Relaxed structures: Ge6Si3C

In Ge6Si3C, one Ge atom in 18 (site 3 of 6) was replaced by Sn or Bi. All runs used one cell of 30 atoms, in which the atoms and the lattice relaxed.

Ge6Si3C (Cm), relaxed in r2SCAN:
{"group": "Cm", "cell": {"a": 6.628, "b": 3.826, "c": 15.782, "beta": 98.05}, "sites": [["C", "2a", 0.4992, 0.5, 0.9977], ["Ge", "2a", 0.052, 0.5, 0.6559], ["Ge", "2a", 0.1041, 0.5, 0.8119], ["Ge", "2a", 0.1497, 0, 0.4492], ["Ge", "2a", 0.2474, 0.5, 0.2422], ["Ge", "2a", 0.345, 0, 0.0352], ["Ge", "2a", 0.457, 0.5, 0.8706], ["Si", "2a", 0.2009, 0, 0.6025], ["Si", "2a", 0.2985, 0.5, 0.3957], ["Si", "2a", 0.3963, 0, 0.1891]]}

Ge6Si3C (started in Cm), relaxed in PBEsol (doubtful: it relaxed to a cell whose proportions differ from the given one's by over 8%):
{"group": "R3m", "cell": {"a": 3.819, "c": 46.89}, "sites": [["C", "3a", 0, 0, 0.9995], ["Ge", "3a", 0, 0, 0.1497], ["Ge", "3a", 0, 0, 0.3449], ["Ge", "3a", 0, 0, 0.552], ["Ge", "3a", 0, 0, 0.6039], ["Ge", "3a", 0, 0, 0.7473], ["Ge", "3a", 0, 0, 0.9573], ["Si", "3a", 0, 0, 0.2007], ["Si", "3a", 0, 0, 0.3962], ["Si", "3a", 0, 0, 0.7984]]}

Ge6Si3C (Cm), relaxed in HSE06:
{"group": "Cm", "cell": {"a": 6.624, "b": 3.824, "c": 15.802, "beta": 98.04}, "sites": [["C", "2a", 0.0008, 0, 0.0022], ["Ge", "2a", 0.043, 0, 0.1293], ["Ge", "2a", 0.155, 0.5, 0.9649], ["Ge", "2a", 0.2526, 0, 0.7578], ["Ge", "2a", 0.3503, 0.5, 0.5508], ["Ge", "2a", 0.3959, 0, 0.188], ["Ge", "2a", 0.448, 0, 0.344], ["Si", "2a", 0.1037, 0.5, 0.8111], ["Si", "2a", 0.2015, 0, 0.6045], ["Si", "2a", 0.2992, 0.5, 0.3975]]}

Sn substituting for Ge (site 3 of 6) in Ge6Si3C (Cm), 1 in 18, relaxed in r2SCAN:
30
Lattice="-0.0001 6.6703 0.0001 -5.7768 3.3353 0.0001 -1.9259 1.1119 15.7214" pbc="T T T"
C -5.769 3.34 0.035
C -1.933 3.34 0.047
C -3.851 6.661 0.035
Ge -5.772 3.339 2.021
Ge -1.932 3.339 2.031
Ge -3.852 6.664 2.021
Ge -5.787 5.565 2.932
Ge -1.915 5.567 2.932
Ge -3.854 8.881 2.932
Ge -5.794 5.569 5.373
Ge -1.908 5.57 5.373
Ge -3.852 8.873 5.373
Si -3.851 4.447 6.108
Si -1.926 1.112 6.242
Si -5.778 7.782 6.242
Ge -1.925 1.112 8.66
Sn -3.851 4.447 8.652
Ge -5.777 7.782 8.66
Si -1.822 3.275 9.556
Si -3.851 6.791 9.556
Si -5.881 9.945 9.556
Ge -1.91 3.326 11.952
Ge -3.851 6.688 11.951
Ge -5.792 9.996 11.951
Si -3.851 2.233 12.771
Si -5.768 5.553 12.769
Si -1.934 5.554 12.771
Ge -3.851 2.234 15.179
Ge -5.768 5.553 15.174
Ge -1.935 5.553 15.179

Sn substituting for Ge (site 3 of 6) in Ge6Si3C (Cm), 1 in 18, relaxed in PBEsol (doubtful: it relaxed to a cell whose proportions differ from the given one's by over 8%):
30
Lattice="0 6.6542 0 -5.7626 3.327 0 -1.921 1.1091 15.7231" pbc="T T T"
C -5.755 3.332 0.021
C -1.929 3.332 0.035
C -3.842 6.645 0.021
Ge -5.757 3.331 2.004
Ge -1.928 3.331 2.015
Ge -3.842 6.647 2.004
Ge -5.773 5.551 2.933
Ge -1.91 5.554 2.933
Ge -3.844 8.858 2.933
Ge -5.781 5.556 5.371
Ge -1.902 5.557 5.371
Ge -3.843 8.85 5.371
Si -3.841 4.436 6.114
Si -1.921 1.11 6.247
Si -5.763 7.763 6.247
Ge -1.921 1.11 8.659
Sn -3.842 4.436 8.655
Ge -5.763 7.763 8.659
Si -1.817 3.267 9.565
Si -3.841 6.775 9.564
Si -5.867 9.92 9.564
Ge -1.906 3.318 11.957
Ge -3.841 6.672 11.956
Ge -5.778 9.972 11.956
Si -3.842 2.228 12.782
Si -5.753 5.54 12.778
Si -1.93 5.54 12.782
Ge -3.842 2.228 15.19
Ge -5.754 5.54 15.184
Ge -1.93 5.54 15.19

Sn substituting for Ge (site 3 of 6) in Ge6Si3C (Cm), 1 in 18, relaxed in HSE06:
30
Lattice="-0.0001 6.6646 0.0001 -5.7719 3.3324 0.0001 -1.9242 1.1109 15.7401" pbc="T T T"
C -5.765 3.336 0.034
C -1.931 3.336 0.046
C -3.848 6.657 0.034
Ge -5.767 3.336 2.022
Ge -1.93 3.336 2.032
Ge -3.848 6.659 2.022
Ge -5.782 5.56 2.934
Ge -1.914 5.562 2.934
Ge -3.85 8.874 2.934
Ge -5.789 5.564 5.379
Ge -1.906 5.565 5.379
Ge -3.849 8.865 5.379
Si -3.848 4.443 6.119
Si -1.924 1.111 6.25
Si -5.773 7.775 6.25
Ge -1.924 1.111 8.67
Sn -3.848 4.443 8.661
Ge -5.772 7.775 8.67
Si -1.823 3.274 9.568
Si -3.848 6.782 9.567
Si -5.873 9.938 9.567
Ge -1.909 3.324 11.965
Ge -3.848 6.682 11.964
Ge -5.787 9.988 11.964
Si -3.848 2.231 12.788
Si -5.763 5.549 12.786
Si -1.932 5.549 12.788
Ge -3.848 2.231 15.198
Ge -5.764 5.549 15.193
Ge -1.932 5.549 15.198

Bi substituting for Ge (site 3 of 6) in Ge6Si3C (Cm), 1 in 18, relaxed in r2SCAN:
30
Lattice="0.0012 6.6972 -0.0004 -5.7981 3.3476 -0.0011 -1.9304 1.1148 15.7468" pbc="T T T"
C -5.788 3.352 0.026
C -1.942 3.354 0.039
C -3.863 6.685 0.026
Ge -5.791 3.351 2.016
Ge -1.939 3.352 2.027
Ge -3.864 6.689 2.016
Ge -5.807 5.585 2.896
Ge -1.92 5.589 2.897
Ge -3.866 8.915 2.896
Ge -5.831 5.599 5.344
Ge -1.897 5.601 5.346
Ge -3.864 8.888 5.345
Si -3.864 4.463 5.996
Si -1.932 1.116 6.223
Si -5.797 7.811 6.222
Ge -1.931 1.117 8.641
Ge -5.797 7.811 8.64
Bi -3.864 4.464 8.652
Si -1.756 3.247 9.624
Si -3.863 6.9 9.622
Si -5.971 9.942 9.621
Ge -1.918 3.34 12.015
Ge -3.862 6.711 12.013
Ge -5.808 10.036 12.012
Si -3.863 2.24 12.828
Si -5.787 5.574 12.824
Si -1.938 5.575 12.828
Ge -3.865 2.242 15.247
Ge -5.785 5.573 15.24
Ge -1.94 5.575 15.246

Bi substituting for Ge (site 3 of 6) in Ge6Si3C (Cm), 1 in 18, relaxed in PBEsol (doubtful: it relaxed to a cell whose proportions differ from the given one's by over 8%):
30
Lattice="0.0019 6.6755 -0.0007 -5.7783 3.3362 -0.0014 -1.9233 1.1103 15.7569" pbc="T T T"
C -5.768 3.341 0.019
C -1.936 3.343 0.033
C -3.85 6.664 0.019
Ge -5.771 3.34 2.007
Ge -1.933 3.341 2.02
Ge -3.851 6.667 2.007
Ge -5.787 5.567 2.898
Ge -1.913 5.571 2.899
Ge -3.852 8.885 2.899
Ge -5.812 5.581 5.343
Ge -1.886 5.584 5.345
Ge -3.85 8.856 5.344
Si -3.849 4.448 5.998
Si -1.924 1.112 6.23
Si -5.776 7.785 6.228
Ge -1.925 1.112 8.64
Ge -5.777 7.785 8.639
Bi -3.852 4.449 8.653
Si -1.749 3.235 9.637
Si -3.849 6.878 9.635
Si -5.952 9.908 9.634
Ge -1.912 3.329 12.025
Ge -3.848 6.686 12.023
Ge -5.785 10.003 12.023
Si -3.849 2.23 12.845
Si -5.767 5.555 12.84
Si -1.929 5.557 12.845
Ge -3.851 2.233 15.262
Ge -5.766 5.554 15.254
Ge -1.932 5.557 15.262

Bi substituting for Ge (site 3 of 6) in Ge6Si3C (Cm), 1 in 18, relaxed in HSE06:
30
Lattice="0.001 6.6926 -0.0001 -5.7944 3.3454 -0.0014 -1.9279 1.1149 15.7587" pbc="T T T"
C -5.786 3.349 0.021
C -1.939 3.35 0.033
C -3.861 6.683 0.021
Ge -5.788 3.349 2.009
Ge -1.937 3.35 2.02
Ge -3.862 6.684 2.009
Ge -5.803 5.581 2.897
Ge -1.92 5.584 2.899
Ge -3.863 8.91 2.897
Ge -5.827 5.593 5.348
Ge -3.862 8.881 5.349
Ge -1.896 5.595 5.351
Si -3.862 4.458 6.013
Si -5.793 7.804 6.23
Si -1.929 7.806 6.231
Ge -1.929 1.118 8.647
Ge -5.792 7.808 8.646
Bi -3.86 4.466 8.662
Si -1.76 3.251 9.63
Si -3.859 6.893 9.632
Si -5.96 9.942 9.627
Ge -1.916 3.339 12.023
Ge -3.858 6.706 12.023
Ge -5.802 10.03 12.02
Si -3.86 2.239 12.841
Si -5.783 5.571 12.836
Si -1.934 5.572 12.841
Ge -3.86 2.24 15.263
Ge -5.781 5.57 15.257
Ge -1.936 5.572 15.264
